Orthorhombic FeCoB2 from first principles

The starting structure is that of FeB (Pnma), with 1/2 of the Fe replaced by Co in one ordered arrangement.

How was it computed?
Quantum ESPRESSO relaxed the cell in PBE, with SPMS 1.0 norm-conserving PBE pseudopotentials, cutoffs of 60 Ry for the orbitals and 240 Ry for the density, and Gaussian smearing of 0.1 eV. A copy was also relaxed with the machine-learned potential PET-OMat-S.

Computing times, on virtual CPUs of a shared server
Method | k-points | One run
PBE (Quantum ESPRESSO) | 13×8×10 | 2.8 min on 16 CPUs
PET-OMat-S | n/a | under 1 s on 1 CPU
One run is the wall time to compute the 8-atom cell from scratch, at fixed geometry with those k-points, plus any analysis of its bands, orbitals and charges, which differs between methods.

The density of states is a broadened average over interpolated bands, and can be 20% or more from the value at the Fermi level itself. Bulk FeCoB2 was computed with parallel spins. At its relaxed geometry under PBE, one antiparallel start ends about 50 meV per magnetic atom higher, and no other order was tried.

Where are the atoms?
data_FeCoB2
_symmetry_space_group_name_H-M 'Pmn21'
_symmetry_Int_Tables_number 31
_cell_length_a 2.988
_cell_length_b 5.308
_cell_length_c 3.957
_cell_angle_alpha 90
_cell_angle_beta 90
_cell_angle_gamma 90
loop_
_atom_site_label
_atom_site_fract_x
_atom_site_fract_y
_atom_site_fract_z
B1 0 0.7099 0.8792
B2 0 0.2231 0.62
Fe1 0 0.0687 0.125
Co1 0 0.5757 0.3757

What does the calculation predict?
Property | PBE | PET-OMat-S
Formation energy (eV/atom) | −0.362 | −0.359
Spin moment per atom (μB) | 0.28 | n/a
Volume per atom (Å³) | 7.85 | 7.86
Bulk modulus (GPa) | n/a | 275
Density of states at E_F (states/eV per atom) | 0.58 | n/a

It has no band gap in PBE, and the states at the Fermi level are mainly Fe d and Co d.

What is known of its stability?
At 0 K, PET-OMat-S finds no imaginary vibration in a supercell of 64 atoms.